Relaxed structures: Fe7Co

A uniaxial stress strained Fe7Co along [110]. Positive strain is tensile. The atoms and the rest of the lattice relaxed, so that the only stress is the imposed one.

Fe7Co (Im-3m), -1% uniaxial strain along [110], spin-polarized, relaxed in PBE (VASP):
{"group": "Fmmm", "cell": {"a": 5.71, "b": 7.955, "c": 8.043}, "sites": [["Co", "4a", 0, 0, 0], ["Fe", "4b", 0, 0, 0.5], ["Fe", "8c", 0, 0.25, 0.25], ["Fe", "8d", 0.25, 0, 0.25], ["Fe", "8e", 0.25, 0.25, 0]]}

Fe7Co (Im-3m), -2% uniaxial strain along [110], spin-polarized, relaxed in PBE (VASP):
{"group": "Fmmm", "cell": {"a": 5.741, "b": 7.875, "c": 8.049}, "sites": [["Co", "4a", 0, 0, 0], ["Fe", "4b", 0, 0, 0.5], ["Fe", "8c", 0, 0.25, 0.25], ["Fe", "8d", 0.25, 0, 0.25], ["Fe", "8e", 0.25, 0.25, 0]]}

Fe7Co (Im-3m), -3% uniaxial strain along [110], spin-polarized, relaxed in PBE (VASP):
{"group": "Fmmm", "cell": {"a": 5.776, "b": 7.795, "c": 8.056}, "sites": [["Co", "4a", 0, 0, 0], ["Fe", "4b", 0, 0, 0.5], ["Fe", "8c", 0, 0.25, 0.25], ["Fe", "8d", 0.25, 0, 0.25], ["Fe", "8e", 0.25, 0.25, 0]]}

Fe7Co (Im-3m), -3% uniaxial strain along [110], other dimensions held, spin-polarized, relaxed in PBE (VASP):
{"group": "Fmmm", "cell": {"a": 5.682, "b": 7.795, "c": 8.036}, "sites": [["Co", "4a", 0, 0, 0], ["Fe", "4b", 0, 0, 0.5], ["Fe", "8c", 0, 0.25, 0.25], ["Fe", "8d", 0.25, 0, 0.25], ["Fe", "8e", 0.25, 0.25, 0]]}
